Relaxed structures: AgGaS2

The Ga and Ag atoms of AgGaS2 were arranged in different patterns on the sites that they share. All patterns used one cell of 16 atoms with 8 of these sites, and the atoms and the lattice relaxed.

AgGaS2 (P-4m2), relaxed in PBEsol (GPAW):
{"group": "P-4m2", "cell": {"a": 3.764, "c": 5.979}, "sites": [["Ag", "1d", 0, 0, 0.5], ["Ga", "1b", 0.5, 0.5, 0], ["S", "2g", 0, 0.5, 0.2264]]}

AgGaS2 (P-4m2), relaxed in LDA (CP2K):
{"group": "P-4m2", "cell": {"a": 3.715, "c": 5.921}, "sites": [["Ag", "1a", 0, 0, 0], ["Ga", "1c", 0.5, 0.5, 0.5], ["S", "2g", 0, 0.5, 0.7251]]}

AgGaS2 (Amm2), relaxed in PBEsol (GPAW):
{"group": "Amm2", "cell": {"a": 7.905, "b": 7.801, "c": 11.219}, "sites": [["Ag", "4c", 0.2565, 0, 0.9943], ["Ag", "4e", 0.5, 0.2426, 0.2514], ["Ga", "4c", 0.2517, 0, 0.5123], ["Ga", "4d", 0, 0.231, 0.7413], ["S", "2a", 0, 0, 0.3683], ["S", "2a", 0, 0, 0.8661], ["S", "2b", 0.5, 0, 0.3985], ["S", "2b", 0.5, 0, 0.8707], ["S", "8f", 0.238, 0.2476, 0.6245]]}

AgGaS2 (Amm2), relaxed in LDA (CP2K):
{"group": "Amm2", "cell": {"a": 7.82, "b": 7.7, "c": 11.111}, "sites": [["Ag", "4c", 0.2539, 0, 0.9933], ["Ag", "4e", 0.5, 0.2412, 0.2515], ["Ga", "4c", 0.2518, 0, 0.5131], ["Ga", "4d", 0, 0.2318, 0.7408], ["S", "2a", 0, 0, 0.3683], ["S", "2a", 0, 0, 0.864], ["S", "2b", 0.5, 0, 0.4005], ["S", "2b", 0.5, 0, 0.8709], ["S", "8f", 0.2376, 0.2475, 0.6247]]}

AgGaS2 (Pmn21), relaxed in PBEsol (GPAW):
{"group": "Pmn2_1", "cell": {"a": 3.877, "b": 7.917, "c": 5.597}, "sites": [["Ag", "2a", 0, 0.139, 0.0077], ["Ga", "2a", 0, 0.6306, 0.9797], ["S", "2a", 0, 0.3892, 0.7316], ["S", "2a", 0, 0.8705, 0.781]]}

AgGaS2 (Pmn21), relaxed in LDA (CP2K):
{"group": "Pmn2_1", "cell": {"a": 3.828, "b": 7.828, "c": 5.536}, "sites": [["Ag", "2a", 0, 0.1399, 0.0072], ["Ga", "2a", 0, 0.6301, 0.9794], ["S", "2a", 0, 0.39, 0.7308], ["S", "2a", 0, 0.8699, 0.7827]]}
